Ce4CuPt3In2 (Amm2)

This crystal was built from Ce2Pt2In (P4/mbm) by replacing 25% of the Pt by Cu in an ordered pattern.

How was it computed?
The geometry is from r2SCAN (500 eV cutoff) under symmetry constraints. Single-point runs followed with the hybrid HSE06. Values from PBEsol and the machine-learned potential PET-OMat-S follow a separate relaxation.

Computing times, on virtual CPUs of a shared AMD EPYC server
Method | k-points | One run
r2SCAN | 4×4×8 | 3.6 min on 4 CPUs
PBEsol | 4×4×8 | 73 s on 2 CPUs
HSE06 | 4×4×8 | 11 min on 8 CPUs
HSE12s | 4×4×8 | 12 min on 8 CPUs
PET-OMat-S | n/a | under 1 s on 1 CPU
One run is the wall time to compute the 10-atom cell from scratch, at fixed geometry with those k-points, plus any analysis of its bands, orbitals and charges, which differs between methods.

HSE06 tends to make a metal's bands too wide and its moments too large, so a GGA is often nearer to measurement. The density of states is a broadened average over interpolated bands, and can be 20% or more from the value at the Fermi level itself. A review of the runs doubts the density of states, as the average over energy may be far from the value at the Fermi level itself, and can even change the other way.

Where are the atoms?
The crystal is orthorhombic (Amm2). Its primitive cell in extended XYZ format, in Å:
10
Lattice="7.7802 -0.0192 0 -0.0192 7.7802 0 0 0 3.7594" pbc="T T T"
In 0.039 7.773 1.88
In 3.873 3.939 1.88
Ce 1.321 5.221 0
Ce 6.4 2.501 0
Ce 2.554 1.388 0
Ce 5.268 6.435 0
Cu 2.888 6.788 1.88
Pt 4.809 0.91 1.88
Pt 1.005 2.866 1.88
Pt 6.747 4.885 1.88

What does the calculation predict?
Property | r2SCAN | HSE06 | PBEsol | PET-OMat-S
Formation energy (eV/atom) | −0.896 | n/a | −0.769 | −0.840
Volume per atom (Å³) | 22.76 | n/a | 22.04 | 23.15
Bulk modulus (GPa) | n/a | n/a | n/a | 85
Density of states within 0.4 eV of E_F (states/eV per atom) | 2.99 | 1.07 | 3.21 | n/a

It has no band gap in r2SCAN, and the states at the Fermi level are mainly Ce f. It has none in HSE06 or HSE12s either.

What is known of its stability?
At 0 K, PET-OMat-S finds no imaginary vibration in a supercell of 20 atoms. Its r2SCAN energy of mixing from Ce2Pt2In and Ce2Cu2In in the P4/mbm structure is −13 meV/atom.